Relaxed structures: Cs2RhF4Cl2

One point defect at a time was put into Cs2RhF4Cl2: Cl vacancy; Cs vacancy; Cl interstitial. The perfect cell has 36 atoms. Its lattice was held, and the atoms relaxed.

Cs2RhF4Cl2 (I4/mmm), spin-polarized, relaxed in r2SCAN:
{"group": "I4/mmm", "cell": {"a": 7.018, "c": 8.476}, "sites": [["Cl", "4e", 0, 0, 0.276], ["Cs", "4d", 0, 0.5, 0.25], ["F", "8h", 0.1927, 0.1927, 0], ["Rh", "2a", 0, 0, 0]]}

Cs2RhF4Cl2 (I4/mmm), spin-polarized, relaxed in PBEsol:
{"group": "I4/mmm", "cell": {"a": 6.92, "c": 8.622}, "sites": [["Cl", "4e", 0, 0, 0.2685], ["Cs", "4d", 0, 0.5, 0.25], ["F", "8h", 0.1955, 0.1955, 0], ["Rh", "2a", 0, 0, 0]]}

Cs2RhF4Cl2 (I4/mmm), spin-polarized, relaxed in r2SCAN+D3(BJ):
{"group": "I4/mmm", "cell": {"a": 6.969, "c": 8.294}, "sites": [["Cl", "4e", 0, 0, 0.2819], ["Cs", "4d", 0, 0.5, 0.25], ["F", "8h", 0.194, 0.194, 0], ["Rh", "2a", 0, 0, 0]]}

A neutral Cl vacancy in Cs2RhF4Cl2 (I4/mmm), 36-atom cell, spin-polarized, relaxed in r2SCAN:
{"group": "I4mm", "cell": {"a": 9.925, "c": 16.952}, "sites": [["Cl", "2a", 0, 0, 0.362], ["Cl", "2a", 0, 0, 0.6382], ["Cl", "2a", 0, 0, 0.869], ["Cl", "4b", 0, 0.5, 0.1097], ["Cl", "4b", 0, 0.5, 0.3855], ["Cs", "8c", 0.2469, 0.2469, 0.6236], ["Cs", "8c", 0.2487, 0.2487, 0.3776], ["F", "8d", 0, 0.1937, 0.5002], ["F", "8d", 0, 0.1954, 0.0064], ["F", "8d", 0, 0.3062, 0.2472], ["F", "8d", 0, 0.3065, 0.7478], ["Rh", "2a", 0, 0, 0.5001], ["Rh", "2a", 0, 0, 0.9999], ["Rh", "4b", 0, 0.5, 0.2476]]}

A neutral Cl vacancy in Cs2RhF4Cl2 (I4/mmm), 36-atom cell, spin-polarized, relaxed in PBEsol:
{"group": "I4mm", "cell": {"a": 9.786, "c": 17.245}, "sites": [["Cl", "2a", 0, 0, 0.3654], ["Cl", "2a", 0, 0, 0.6344], ["Cl", "2a", 0, 0, 0.8741], ["Cl", "4b", 0, 0.5, 0.1126], ["Cl", "4b", 0, 0.5, 0.3814], ["Cs", "8c", 0.2447, 0.2447, 0.6245], ["Cs", "8c", 0.2465, 0.2465, 0.3762], ["F", "8d", 0, 0.1965, 0.0076], ["F", "8d", 0, 0.1965, 0.5], ["F", "8d", 0, 0.3032, 0.2466], ["F", "8d", 0, 0.3035, 0.7471], ["Rh", "2a", 0, 0, 0.0016], ["Rh", "2a", 0, 0, 0.4999], ["Rh", "4b", 0, 0.5, 0.2469]]}

A neutral Cl vacancy in Cs2RhF4Cl2 (I4/mmm), 36-atom cell, spin-polarized, relaxed in r2SCAN+D3(BJ):
{"group": "I4mm", "cell": {"a": 9.856, "c": 16.588}, "sites": [["Cl", "2a", 0, 0, 0.3593], ["Cl", "2a", 0, 0, 0.6415], ["Cl", "2a", 0, 0, 0.8651], ["Cl", "4b", 0, 0.5, 0.1072], ["Cl", "4b", 0, 0.5, 0.3888], ["Cs", "8c", 0.2478, 0.2478, 0.6241], ["Cs", "8c", 0.2491, 0.2491, 0.3772], ["F", "8d", 0, 0.1948, 0.5006], ["F", "8d", 0, 0.1967, 0.0054], ["F", "8d", 0, 0.3048, 0.2476], ["F", "8d", 0, 0.3052, 0.7482], ["Rh", "2a", 0, 0, 0.5004], ["Rh", "2a", 0, 0, 0.9989], ["Rh", "4b", 0, 0.5, 0.248]]}

A neutral Cs vacancy in Cs2RhF4Cl2 (I4/mmm), 36-atom cell, spin-polarized, relaxed in r2SCAN:
{"group": "I-42m", "cell": {"a": 9.925, "c": 16.952}, "sites": [["Cl", "8i", 0.247, 0.247, 0.7348], ["Cl", "8i", 0.2496, 0.2496, 0.009], ["Cs", "2a", 0, 0, 0], ["Cs", "4c", 0, 0.5, 0], ["Cs", "4d", 0, 0.5, 0.25], ["Cs", "4e", 0, 0, 0.2703], ["F", "16j", 0.0534, 0.2446, 0.8733], ["F", "16j", 0.063, 0.2593, 0.3706], ["Rh", "8i", 0.2457, 0.2457, 0.8724]]}

A neutral Cs vacancy in Cs2RhF4Cl2 (I4/mmm), 36-atom cell, spin-polarized, relaxed in PBEsol:
{"group": "I-42m", "cell": {"a": 9.786, "c": 17.245}, "sites": [["Cl", "8i", 0.2469, 0.2469, 0.7384], ["Cl", "8i", 0.2487, 0.2487, 0.0057], ["Cs", "2a", 0, 0, 0], ["Cs", "4c", 0, 0.5, 0], ["Cs", "4d", 0, 0.5, 0.25], ["Cs", "4e", 0, 0, 0.2733], ["F", "16j", 0.0505, 0.2447, 0.8734], ["F", "16j", 0.0607, 0.2596, 0.3708], ["Rh", "8i", 0.2452, 0.2452, 0.8726]]}

A neutral Cs vacancy in Cs2RhF4Cl2 (I4/mmm), 36-atom cell, spin-polarized, relaxed in r2SCAN+D3(BJ):
{"group": "I-42m", "cell": {"a": 9.856, "c": 16.588}, "sites": [["Cl", "8i", 0.2479, 0.2479, 0.7326], ["Cl", "8i", 0.2491, 0.2491, 0.5127], ["Cs", "2a", 0, 0, 0], ["Cs", "4c", 0, 0.5, 0], ["Cs", "4d", 0, 0.5, 0.25], ["Cs", "4e", 0, 0, 0.2688], ["F", "16j", 0.0531, 0.2455, 0.8739], ["F", "16j", 0.0607, 0.2582, 0.3715], ["Rh", "8i", 0.2468, 0.2468, 0.8732]]}

A neutral Cl interstitial in Cs2RhF4Cl2 (I4/mmm), 36-atom cell, spin-polarized, relaxed in r2SCAN:
37
Lattice="7.0177 -7.0177 0 7.0177 7.0177 0 0 7.0177 8.4762" pbc="T T T"
Cs 6.795 -3.622 1.746
Cs 10.64 0.222 1.746
Cl 10.378 3.658 1.706
Cs 3.307 0.122 2.002
Cl 3.357 3.66 1.965
Cs 6.896 3.711 2.002
Cl 6.748 0.269 2.188
Cl 6.967 7.069 2.307
Cl 7.979 -0.962 3.316
F 11.83 2.206 3.934
F 4.91 2.108 4.05
F 9.12 2.205 4.028
Rh 10.48 3.556 4.036
F 11.83 4.916 4.028
F 9.126 4.91 4.136
F 2.196 2.102 4.278
Rh 3.566 3.452 4.284
F 4.916 4.822 4.278
F 2.21 4.807 4.624
Cl 7.019 -0.001 6.122
Cl 7.017 7.019 6.078
Cs 7.099 3.529 6.226
Cs 10.506 6.937 6.226
Cs 3.56 6.964 6.343
Cs 7.071 10.476 6.343
Cl 10.575 3.461 6.372
Cl 3.698 3.32 6.611
F 5.59 8.445 8.32
Rh 7.002 0.016 8.424
F 5.643 1.375 8.364
F 8.359 1.379 8.418
F 5.599 5.684 8.384
F 8.345 5.691 8.445
F 12.656 5.676 8.418
Rh 6.975 7.061 8.361
F 8.351 8.436 8.384
F 1.341 5.677 8.457

A neutral Cl interstitial in Cs2RhF4Cl2 (I4/mmm), 36-atom cell, spin-polarized, relaxed in PBEsol (doubtful):
37
Lattice="6.92 -6.92 0 6.92 6.92 0 0 6.92 8.6225" pbc="T T T"
F 8.247 -1.327 0.02
Cs 6.672 -3.556 1.746
Cs 10.476 0.248 1.746
Cl 10.205 3.635 1.774
Cs 3.23 0.135 2.068
Cl 3.295 3.625 2.084
Cs 6.785 3.69 2.068
Cl 6.653 0.267 2.186
Cl 6.846 6.994 2.262
Cl 7.879 -0.959 3.393
F 11.671 2.169 3.955
F 4.855 2.065 4.131
F 8.955 2.174 4.077
Rh 10.322 3.518 4.082
F 11.666 4.884 4.077
F 8.966 4.874 4.209
F 2.143 2.055 4.369
Rh 3.508 3.412 4.372
F 4.865 4.777 4.369
F 2.151 4.768 4.735
Cl 6.964 -0.044 6.261
Cs 7.016 3.422 6.291
Cs 10.418 6.824 6.291
Cl 6.949 6.891 6.274
Cl 10.438 3.402 6.396
Cs 3.525 6.859 6.476
Cs 6.981 10.315 6.476
Cl 3.655 3.265 6.674
F 5.511 8.329 8.45
F 5.55 1.37 8.462
F 8.268 1.374 8.548
F 12.466 5.572 8.548
Rh 6.887 6.953 8.544
Rh 6.91 0.01 8.551
F 1.346 5.574 8.62
F 5.515 5.588 8.555
F 8.251 8.324 8.555

A neutral Cl interstitial in Cs2RhF4Cl2 (I4/mmm), 36-atom cell, spin-polarized, relaxed in r2SCAN+D3(BJ):
37
Lattice="6.9694 -6.9694 0 6.9694 6.9694 0 0 6.9694 8.294" pbc="T T T"
Cs 6.774 -3.618 1.748
Cs 10.587 0.196 1.748
Cl 10.336 3.603 1.65
Cl 3.353 3.616 1.854
Cs 3.294 0.093 1.954
Cs 6.877 3.675 1.954
Cl 6.682 0.287 2.157
Cl 6.934 7.004 2.317
Cl 7.923 -0.954 3.24
F 11.768 2.171 3.914
F 4.894 2.075 3.954
F 9.059 2.167 3.971
Rh 10.416 3.523 3.98
F 9.061 4.878 4.046
F 11.772 4.879 3.971
F 2.173 2.077 4.166
Rh 3.549 3.42 4.174
F 4.892 4.797 4.166
F 2.195 4.775 4.512
Cl 6.961 6.978 5.871
Cl 6.948 0.022 5.959
Cs 7.037 3.52 6.105
Cs 10.419 6.902 6.105
Cs 3.519 6.949 6.174
Cs 6.99 10.42 6.174
Cl 10.481 3.458 6.317
Cl 3.66 3.309 6.5
F 5.531 8.408 8.111
F 5.594 1.375 8.204
F 8.311 1.378 8.242
F 5.542 5.649 8.182
F 12.561 5.628 8.242
F 8.281 5.658 8.248
Rh 6.913 7.026 8.153
F 8.29 8.397 8.182
Rh 6.953 0.017 8.252
F 1.34 5.629 8.262
